Gd3WB6Si (Cmcm)

The starting structure is that of Gd3WB7 (Cmcm), with the B on one of its sites replaced by Si.

VASP relaxed the atoms and the lattice in PBE+U, with PBE PAW potentials (B, Si, Gd, W_sv), a 520 eV cutoff, Gaussian smearing of 0.1 eV, U = 6 eV on Gd f and 7×7×3 k-points along the computed cell's own vectors. The spins are collinear and spin–orbit coupling is left out, so no moment has an orbital part. An atom's moment is the part within a sphere round it, so the atoms' moments needn't add up to the cell's. In a test, a search of spin orders like the one below ended with antiparallel spins for three in four known antiferromagnets, and with parallel ones for seven in eight ferromagnets.

Computing times, on virtual CPUs of a shared Intel Xeon server
Method | k-points | Work | Runs | Total CPU time
PBE+U (VASP) | 7×7×3 | 1 cell of 22 atoms, relaxed | 5 | 21 h
A total includes any relaxation, mostly from another method's geometry, and further runs for band edges, spin states, other properties or references, whose cells and meshes can differ.

The PBE+U formation energy is against the pure elements, each relaxed by the same method, and has no fitted corrections. In a test on known compounds, such values lay typically 0.05 eV per atom from measured enthalpies, and over 0.18 in one case of ten. It doesn't show whether the crystal is stable against other compounds.

The crystal is orthorhombic, Cmcm (No. 63), with a = 3.585 Å, b = 16.150 Å, c = 9.890 Å. These and the sites are of the conventional cell, and the computed one has 22 atoms.

Element | Site | Position | Spin moment in PBE+U (μB)
B | 8f | 0, 0.2735, 0.0326 | −0.03
B | 8f | 0, 0.3668, 0.1512 | −0.02
B | 8f | 0, 0.4781, 0.0896 | −0.02
Si | 4c | 0, 0.5613, 1/4 | −0.02
Gd | 8f | 0, 0.1086, 0.0453 | 6.90
Gd | 4c | 0, 0.2463, 3/4 | 6.94
W | 4c | 0, 0.0534, 3/4 | −0.03

Net spin moment of the 22-atom cell: PBE+U gives 43.16 μB
Formation energy: PBE+U gives −0.465 eV/atom
Volume: PBE+U gives 13.01 Å³ per atom

In PBE+U the state given has parallel spins, and no gap or one of under 0.1 eV. Its spins started with sizes of 7 μB on Gd. The crystal was first relaxed from a start with parallel spins, and two other patterns of signs were then tried at that geometry. The first state is the one given. The nearest other had antiparallel spins that don't cancel, with a net moment of 29.00 μB for this cell, and lay 6 meV per atom of Gd above it. So small a difference leaves the true order open. The relaxation kept the symmetry of the atoms and their starting spins. Any distortions of under 0.02 Å were then averaged out.